Relaxed structures: Ti2S3

A uniaxial stress strained Ti2S3 along [11-20]. Positive strain is tensile. The atoms and the rest of the lattice relaxed, so that the only stress is the imposed one.

Ti2S3 (R-3), relaxed in r2SCAN:
{"group": "R-3", "cell": {"a": 5.948, "c": 17.318}, "sites": [["S", "18f", 0.0005, 0.3315, 0.5837], ["Ti", "3a", 0, 0, 0], ["Ti", "3b", 0, 0, 0.5], ["Ti", "6c", 0, 0, 0.1664]]}

Ti2S3 (R-3), relaxed in PBEsol:
{"group": "R-3", "cell": {"a": 5.823, "c": 17.238}, "sites": [["S", "18f", 0.0012, 0.338, 0.0815], ["Ti", "3a", 0, 0, 0], ["Ti", "3b", 0, 0, 0.5], ["Ti", "6c", 0, 0, 0.1661]]}

Ti2S3 (R-3), relaxed in r2SCAN+D3(BJ)-ATM:
{"group": "R-3", "cell": {"a": 5.915, "c": 17.23}, "sites": [["S", "18f", 0.0009, 0.3312, 0.4158], ["Ti", "3a", 0, 0, 0], ["Ti", "3b", 0, 0, 0.5], ["Ti", "6c", 0, 0, 0.1663]]}

Ti2S3 (R-3), relaxed in HSE06:
{"group": "R-3", "cell": {"a": 5.908, "c": 17.236}, "sites": [["S", "18f", 0.0014, 0.6702, 0.4162], ["Ti", "3a", 0, 0, 0], ["Ti", "3b", 0, 0, 0.5], ["Ti", "6c", 0, 0, 0.1644]]}

Ti2S3 (R-3), -1.5% uniaxial strain along [11-20], relaxed in r2SCAN:
{"group": "P-1", "cell": {"a": 5.858, "b": 5.934, "c": 6.72, "alpha": 64.07, "beta": 64.22, "gamma": 60.42}, "sites": [["S", "2i", 0.0841, 0.416, 0.7517], ["S", "2i", 0.2541, 0.915, 0.2491], ["S", "2i", 0.4151, 0.7478, 0.7514], ["Ti", "1a", 0, 0, 0], ["Ti", "1h", 0.5, 0.5, 0.5], ["Ti", "2i", 0.1663, 0.1671, 0.5013]]}

Ti2S3 (R-3), -1.5% uniaxial strain along [11-20], relaxed in PBEsol:
{"group": "P-1", "cell": {"a": 5.736, "b": 5.811, "c": 6.661, "alpha": 90.44, "beta": 115.46, "gamma": 119.57}, "sites": [["S", "2i", 0.161, 0.7435, 0.2442], ["S", "2i", 0.1763, 0.9176, 0.7553], ["S", "2i", 0.4997, 0.4185, 0.2438], ["Ti", "1a", 0, 0, 0], ["Ti", "1g", 0, 0.5, 0.5], ["Ti", "2i", 0.3322, 0.1666, 0.4976]]}

Ti2S3 (R-3), -1.5% uniaxial strain along [11-20], relaxed in r2SCAN+D3(BJ)-ATM:
{"group": "P-1", "cell": {"a": 5.826, "b": 5.901, "c": 6.684, "alpha": 90.45, "beta": 115.78, "gamma": 119.57}, "sites": [["S", "2i", 0.162, 0.7461, 0.247], ["S", "2i", 0.1718, 0.9158, 0.7526], ["S", "2i", 0.5, 0.5832, 0.7534], ["Ti", "1a", 0, 0, 0], ["Ti", "1g", 0, 0.5, 0.5], ["Ti", "2i", 0.3331, 0.167, 0.4985]]}

Ti2S3 (R-3), -1.5% uniaxial strain along [11-20], relaxed in HSE06:
{"group": "P-1", "cell": {"a": 5.82, "b": 5.896, "c": 6.681, "alpha": 90.46, "beta": 115.76, "gamma": 119.57}, "sites": [["S", "2i", 0.1628, 0.7459, 0.2482], ["S", "2i", 0.1715, 0.9156, 0.7513], ["S", "2i", 0.4985, 0.5821, 0.7523], ["Ti", "1a", 0, 0, 0], ["Ti", "1g", 0, 0.5, 0.5], ["Ti", "2i", 0.3297, 0.1653, 0.4926]]}

Ti2S3 (R-3), +1.5% uniaxial strain along [11-20], relaxed in r2SCAN:
{"group": "P-1", "cell": {"a": 5.962, "b": 5.962, "c": 6.692, "alpha": 63.81, "beta": 63.76, "gamma": 60.83}, "sites": [["S", "2i", 0.0867, 0.7476, 0.7502], ["S", "2i", 0.2503, 0.5866, 0.2489], ["S", "2i", 0.4163, 0.0852, 0.7505], ["Ti", "1a", 0, 0, 0], ["Ti", "1h", 0.5, 0.5, 0.5], ["Ti", "2i", 0.166, 0.1675, 0.501]]}

Ti2S3 (R-3), +1.5% uniaxial strain along [11-20], relaxed in PBEsol:
{"group": "P-1", "cell": {"a": 5.837, "b": 5.837, "c": 6.63, "alpha": 64.15, "beta": 64.11, "gamma": 60.84}, "sites": [["S", "2i", 0.0841, 0.7431, 0.7549], ["S", "2i", 0.2543, 0.5844, 0.2443], ["S", "2i", 0.4189, 0.0822, 0.7553], ["Ti", "1a", 0, 0, 0], ["Ti", "1h", 0.5, 0.5, 0.5], ["Ti", "2i", 0.1664, 0.1669, 0.5011]]}

Ti2S3 (R-3), +1.5% uniaxial strain along [11-20], relaxed in r2SCAN+D3(BJ)-ATM:
{"group": "P-1", "cell": {"a": 5.929, "b": 5.929, "c": 6.655, "alpha": 63.81, "beta": 63.76, "gamma": 60.83}, "sites": [["S", "2i", 0.0858, 0.7458, 0.752], ["S", "2i", 0.252, 0.5857, 0.2472], ["S", "2i", 0.4173, 0.0843, 0.7523], ["Ti", "1a", 0, 0, 0], ["Ti", "1h", 0.5, 0.5, 0.5], ["Ti", "2i", 0.1661, 0.1674, 0.501]]}

Ti2S3 (R-3), +1.5% uniaxial strain along [11-20], relaxed in HSE06:
{"group": "P-1", "cell": {"a": 5.919, "b": 5.92, "c": 6.66, "alpha": 63.88, "beta": 63.83, "gamma": 60.87}, "sites": [["S", "2i", 0.0864, 0.746, 0.7505], ["S", "2i", 0.2521, 0.5851, 0.2484], ["S", "2i", 0.4181, 0.0846, 0.751], ["Ti", "1a", 0, 0, 0], ["Ti", "1h", 0.5, 0.5, 0.5], ["Ti", "2i", 0.1641, 0.1663, 0.5064]]}

Ti2S3 (R-3), +3% uniaxial strain along [11-20], relaxed in r2SCAN:
{"group": "P-1", "cell": {"a": 5.976, "b": 5.977, "c": 6.666, "alpha": 63.9, "beta": 63.8, "gamma": 61.66}, "sites": [["S", "2i", 0.0879, 0.7475, 0.7494], ["S", "2i", 0.2485, 0.589, 0.2488], ["S", "2i", 0.4167, 0.0852, 0.7499], ["Ti", "1a", 0, 0, 0], ["Ti", "1h", 0.5, 0.5, 0.5], ["Ti", "2i", 0.1654, 0.1693, 0.5007]]}

Ti2S3 (R-3), +3% uniaxial strain along [11-20], relaxed in PBEsol:
{"group": "P-1", "cell": {"a": 5.852, "b": 5.852, "c": 6.603, "alpha": 64.23, "beta": 64.15, "gamma": 61.66}, "sites": [["S", "2i", 0.0854, 0.7427, 0.7542], ["S", "2i", 0.2521, 0.5871, 0.2443], ["S", "2i", 0.4195, 0.0819, 0.7549], ["Ti", "1a", 0, 0, 0], ["Ti", "1h", 0.5, 0.5, 0.5], ["Ti", "2i", 0.1667, 0.1678, 0.5004]]}

Ti2S3 (R-3), +3% uniaxial strain along [11-20], relaxed in r2SCAN+D3(BJ)-ATM:
{"group": "P-1", "cell": {"a": 5.944, "b": 5.944, "c": 6.629, "alpha": 63.9, "beta": 63.8, "gamma": 61.65}, "sites": [["S", "2i", 0.087, 0.7457, 0.7512], ["S", "2i", 0.2502, 0.5881, 0.2471], ["S", "2i", 0.4177, 0.0841, 0.7517], ["Ti", "1a", 0, 0, 0], ["Ti", "1h", 0.5, 0.5, 0.5], ["Ti", "2i", 0.1657, 0.1689, 0.5007]]}

Ti2S3 (R-3), +3% uniaxial strain along [11-20], relaxed in HSE06:
{"group": "P-1", "cell": {"a": 5.932, "b": 5.933, "c": 6.637, "alpha": 63.99, "beta": 63.88, "gamma": 61.71}, "sites": [["S", "2i", 0.0877, 0.7465, 0.7492], ["S", "2i", 0.2502, 0.5878, 0.2482], ["S", "2i", 0.4185, 0.0844, 0.7506], ["Ti", "1a", 0, 0, 0], ["Ti", "1h", 0.5, 0.5, 0.5], ["Ti", "2i", 0.1639, 0.1689, 0.5059]]}

Ti2S3 (R-3), +3% uniaxial strain along [11-20], other dimensions held, relaxed in r2SCAN:
{"group": "P-1", "cell": {"a": 5.992, "b": 5.992, "c": 6.718, "alpha": 63.94, "beta": 63.94, "gamma": 61.48}, "sites": [["S", "2i", 0.0858, 0.416, 0.7483], ["S", "2i", 0.251, 0.9115, 0.252], ["S", "2i", 0.4108, 0.7529, 0.7493], ["Ti", "1a", 0, 0, 0], ["Ti", "1h", 0.5, 0.5, 0.5], ["Ti", "2i", 0.1689, 0.1651, 0.5011]]}

Ti2S3 (R-3), +3% uniaxial strain along [11-20], other dimensions held, relaxed in PBEsol:
{"group": "P-1", "cell": {"a": 5.867, "b": 5.867, "c": 6.657, "alpha": 64.27, "beta": 64.27, "gamma": 61.48}, "sites": [["S", "2i", 0.0826, 0.4186, 0.7532], ["S", "2i", 0.2556, 0.9139, 0.2474], ["S", "2i", 0.4126, 0.7494, 0.7537], ["Ti", "1a", 0, 0, 0], ["Ti", "1h", 0.5, 0.5, 0.5], ["Ti", "2i", 0.1677, 0.1664, 0.5005]]}

Ti2S3 (R-3), +3% uniaxial strain along [11-20], other dimensions held, relaxed in r2SCAN+D3(BJ)-ATM:
{"group": "P-1", "cell": {"a": 5.96, "b": 5.96, "c": 6.682, "alpha": 63.94, "beta": 63.94, "gamma": 61.48}, "sites": [["S", "2i", 0.0847, 0.417, 0.7501], ["S", "2i", 0.2529, 0.9123, 0.2503], ["S", "2i", 0.4117, 0.7512, 0.751], ["Ti", "1a", 0, 0, 0], ["Ti", "1h", 0.5, 0.5, 0.5], ["Ti", "2i", 0.1685, 0.1655, 0.501]]}

Ti2S3 (R-3), +3% uniaxial strain along [11-20], other dimensions held, relaxed in HSE06:
{"group": "P-1", "cell": {"a": 5.953, "b": 5.953, "c": 6.682, "alpha": 63.98, "beta": 63.98, "gamma": 61.48}, "sites": [["S", "2i", 0.0852, 0.4176, 0.7491], ["S", "2i", 0.2522, 0.9116, 0.252], ["S", "2i", 0.4122, 0.7509, 0.75], ["Ti", "1a", 0, 0, 0], ["Ti", "1h", 0.5, 0.5, 0.5], ["Ti", "2i", 0.1682, 0.1635, 0.5064]]}
